Crystal record: SnZr2S6 (P-31m)

SnZr2S6 was built from HfZr2S6 (P-31m; itself made from ZrS2 by substitution) by replacing Hf by Sn.

Method
Structure relaxed by r2SCAN+D3(BJ) in our DFT code. Relaxed separately: the hybrid HSE06+D3(BJ) (our DFT code), rVV10 (our DFT code) and the machine-learned potential PET-OMat-S+D3(BJ).

Computing times, on virtual CPUs of a shared AMD EPYC server
Method | k-points | One run
r2SCAN+D3(BJ) (our DFT code) | 6×6×6 | 50 s on 1 CPU
r2SCAN+D3(BJ) (VASP) | 6×6×6 | not given
rVV10 (our DFT code) | 6×6×6 | 30 s on 1 CPU
MS-B86bl (VASP) | 6×6×6 | not given
r2SCAN+D3(BJ)-ATM (our DFT code) | 6×6×6 | 38 s on 1 CPU
DD-r2SCANH (VASP) | 3×3×3 | not given
HSE06+D3(BJ) (our DFT code) | 6×6×6 | 46 s on 6 CPUs
HSE06+D3(BJ) (VASP) | 6×6×6 | not given
PET-OMat-S+D3(BJ) | n/a | under 1 s on 1 CPU
One run is the wall time to compute the 9-atom cell from scratch, at fixed geometry with those k-points, plus any analysis of its bands, orbitals and charges, which differs between methods. HSE06+D3(BJ) (VASP) takes its exact exchange from every second k-point along each axis. One run of DD-r2SCANH (VASP) leaves out the run for its permittivity.

The formation energy's elemental references include the S8 molecule. HSE06+D3(BJ) (our DFT code): In tests on layered crystals, this functional made a layer's own lattice about 1% too small, and put the layers about 3% too close.

Structure
Trigonal, P-31m (No. 162), with a = 6.367 Å, c = 5.918 Å
S 6k (0, 0.3331, 0.245)
Zr 2c (1/3, 2/3, 0)
Sn 1a (0, 0, 0)

Zr has 6 S at 2.57 Å; Sn has 6 S at 2.57 Å.

Properties
Property | r2SCAN+D3(BJ) | HSE06+D3(BJ) | rVV10 | PET-OMat-S+D3(BJ)
Band gap (eV) | 0.66 | 0.94 | 0.13 | n/a
Formation energy (eV/atom) | −1.392 | −1.385 | −1.241 | −1.231
Volume per atom (Å³) | 23.09 | 21.74 | 23.51 | 22.25
Bulk modulus (GPa) | n/a | n/a | 36 | 41
Harmonic-mean electron mass (m_e) | 0.538 | 0.464 | n/a | n/a
Harmonic-mean hole mass (m_e) | 0.87 | 0.63 | n/a | n/a
Shear modulus (GPa) | n/a | n/a | 19 | 24
Highest TO phonon at Γ (cm⁻¹) | 331 | 348 | 313 | 331

In r2SCAN+D3(BJ) the gap is indirect; the valence edge is mainly S p; the conduction edge is mainly Zr d, S p and Sn s. The hybrid DD-r2SCANH in the program VASP disagrees on the band gap, giving 1.32 eV.

Stability
At 0 K, r2SCAN+D3(BJ) finds no imaginary vibration at the zone centre.